Relaxed structures: Cd6STe5

One point defect at a time was put into Cd6STe5: Cd vacancy (site 1 of 6); Cd vacancy (site 4 of 6). The perfect cell has 36 atoms. Its lattice was held, and the atoms relaxed.

A neutral Cd vacancy (site 1 of 6) in Cd6STe5 (P3m1), 36-atom cell, spin-polarized, relaxed in r2SCAN:
{"group": "P31m", "cell": {"a": 7.895, "c": 22.361}, "sites": [["Cd", "1a", 0, 0, 0.3199], ["Cd", "1a", 0, 0, 0.6686], ["Cd", "2b", "1/3", "2/3", 0.0125], ["Cd", "2b", "1/3", "2/3", 0.3258], ["Cd", "2b", "1/3", "2/3", 0.6713], ["Cd", "3c", 0, 0.6613, 0.1476], ["Cd", "3c", 0, 0.666, 0.4973], ["Cd", "3c", 0, 0.6857, 0.8442], ["S", "3c", 0, 0.6234, 0.0386], ["Te", "1a", 0, 0, 0.1938], ["Te", "1a", 0, 0, 0.5419], ["Te", "1a", 0, 0, 0.9015], ["Te", "2b", "1/3", "2/3", 0.2002], ["Te", "2b", "1/3", "2/3", 0.5433], ["Te", "2b", "1/3", "2/3", 0.8822], ["Te", "3c", 0, 0.6692, 0.7154], ["Te", "3c", 0, 0.6697, 0.3705]]}

A neutral Cd vacancy (site 1 of 6) in Cd6STe5 (P3m1), 36-atom cell, spin-polarized, relaxed in PBEsol:
{"group": "P31m", "cell": {"a": 7.814, "c": 22.137}, "sites": [["Cd", "1a", 0, 0, 0.3316], ["Cd", "1a", 0, 0, 0.6802], ["Cd", "2b", "1/3", "2/3", 0.3284], ["Cd", "2b", "1/3", "2/3", 0.6747], ["Cd", "2b", "1/3", "2/3", 0.9872], ["Cd", "3c", 0, 0.3128, 0.1554], ["Cd", "3c", 0, 0.3344, 0.5028], ["Cd", "3c", 0, 0.3386, 0.853], ["S", "3c", 0, 0.3714, 0.9625], ["Te", "1a", 0, 0, 0.0962], ["Te", "1a", 0, 0, 0.4582], ["Te", "1a", 0, 0, 0.8063], ["Te", "2b", "1/3", "2/3", 0.1175], ["Te", "2b", "1/3", "2/3", 0.4563], ["Te", "2b", "1/3", "2/3", 0.8004], ["Te", "3c", 0, 0.3304, 0.284], ["Te", "3c", 0, 0.3305, 0.6297]]}

A neutral Cd vacancy (site 4 of 6) in Cd6STe5 (P3m1), 36-atom cell, spin-polarized, relaxed in r2SCAN:
{"group": "P31m", "cell": {"a": 7.895, "c": 22.361}, "sites": [["Cd", "1a", 0, 0, 0.1535], ["Cd", "1a", 0, 0, 0.8405], ["Cd", "2b", "1/3", "2/3", 0.1546], ["Cd", "2b", "1/3", "2/3", 0.5024], ["Cd", "2b", "1/3", "2/3", 0.838], ["Cd", "3c", 0, 0.3188, 0.3289], ["Cd", "3c", 0, 0.3312, 0.6627], ["Cd", "3c", 0, 0.334, 0.0128], ["S", "1a", 0, 0, 0.0394], ["S", "2b", "1/3", "2/3", 0.0404], ["Te", "1a", 0, 0, 0.3832], ["Te", "1a", 0, 0, 0.7139], ["Te", "2b", "1/3", "2/3", 0.3724], ["Te", "2b", "1/3", "2/3", 0.711], ["Te", "3c", 0, 0.3053, 0.5381], ["Te", "3c", 0, 0.3325, 0.2007], ["Te", "3c", 0, 0.3347, 0.885]]}

A neutral Cd vacancy (site 4 of 6) in Cd6STe5 (P3m1), 36-atom cell, spin-polarized, relaxed in PBEsol:
{"group": "P31m", "cell": {"a": 7.814, "c": 22.137}, "sites": [["Cd", "1a", 0, 0, 0.1596], ["Cd", "1a", 0, 0, 0.8465], ["Cd", "2b", "1/3", "2/3", 0.1632], ["Cd", "2b", "1/3", "2/3", 0.4967], ["Cd", "2b", "1/3", "2/3", 0.8447], ["Cd", "3c", 0, 0.6655, 0.9872], ["Cd", "3c", 0, 0.6699, 0.3386], ["Cd", "3c", 0, 0.6825, 0.6701], ["S", "1a", 0, 0, 0.9608], ["S", "2b", "1/3", "2/3", 0.9592], ["Te", "1a", 0, 0, 0.2862], ["Te", "1a", 0, 0, 0.6136], ["Te", "2b", "1/3", "2/3", 0.2903], ["Te", "2b", "1/3", "2/3", 0.6268], ["Te", "3c", 0, 0.6646, 0.1154], ["Te", "3c", 0, 0.6681, 0.7983], ["Te", "3c", 0, 0.7016, 0.4633]]}
